Tetragonal YRu2Ga2C from first principles

YRu2Ga2C was built from YRh2B2C (I4/mmm) by replacing B by Ga, then replacing Rh by Ru.

How was it computed?
Structure relaxed by r2SCAN in our DFT code. Relaxed separately: the hybrid HSE06 (our DFT code) and PBEsol (our DFT code).

Computing times, on virtual CPUs of a shared AMD EPYC server
Method | k-points | One run
r2SCAN (our DFT code) | 9×9×9 | 76 s on 1 CPU
PBEsol (our DFT code) | 9×9×9 | 45 s on 1 CPU
revTPSS (VASP) | 9×9×9 | not given
HSE06 (our DFT code) | 7×7×7 | 79 s on 8 CPUs
PBEsol+DMFT (w2dynamics) | 10×10×10 | not given
One run is the wall time to compute the 6-atom cell from scratch, at fixed geometry with those k-points, plus any analysis of its bands, orbitals and charges, which differs between methods. DMFT's k-points and times are for primitive cells, which can have fewer atoms, and one run covers its bands and all the iterations of its loop.

A machine-learned potential finds that this structure, once disturbed, distorts and gains at least 11 meV per atom. r2SCAN tends to overstate a metal's moments. The formation energy's elemental references include diamond-cubic C. HSE06 tends to make a metal's bands too wide and its moments too large, so a GGA is often nearer to measurement. Bulk YRu2Ga2C was computed with parallel spins. At its relaxed geometry under PBEsol, the lower of two antiparallel starts ends within 15 meV per magnetic atom, so the true order is left open. That test may not hold for r2SCAN, which finds much larger moments.

What does the calculation predict?
Formation energy (eV/atom): r2SCAN gives −0.065, HSE06 gives −0.085, PBEsol gives 0.055
Spin moment per atom (μB): r2SCAN gives 0.37, HSE06 gives 0.46, PBEsol gives 0.07
Volume per atom (Å³): r2SCAN gives 16.71, HSE06 gives 16.77, PBEsol gives 16.24
Bulk modulus (GPa): HSE06 gives 145

It has no band gap in r2SCAN, and the states at the Fermi level are mainly Ru d. It has none in HSE06 either. Dynamical mean-field theory (PBEsol+DMFT in w2dynamics; U = 4.7 eV and J = 0.62 eV on Ru d) describes the paramagnet at 600 K. Such results depend on U and J. The paramagnet is a Fermi liquid. It has a mass enhancement of 1.3 and no large unscreened d moment.

What is known of its stability?
At 0 K, r2SCAN finds no imaginary vibration at the zone centre, though the machine-learned potential PET-OMat-S finds it unstable, with imaginary vibration at the zone centre (down to 97i cm⁻¹).

Where are the atoms?
The crystal is tetragonal (I4/mmm). Its primitive cell in fractional coordinates:
a, b, c = 3.715, 3.715, 7.723 Å; α, β, γ = 76.08°, 76.08°, 90°
Ga 0.6318 0.6318 0.7364
Ga 0.3682 0.3682 0.2636
C 0.5 0.5 0
Y 0 0 0
Ru 0.75 0.25 0.5
Ru 0.25 0.75 0.5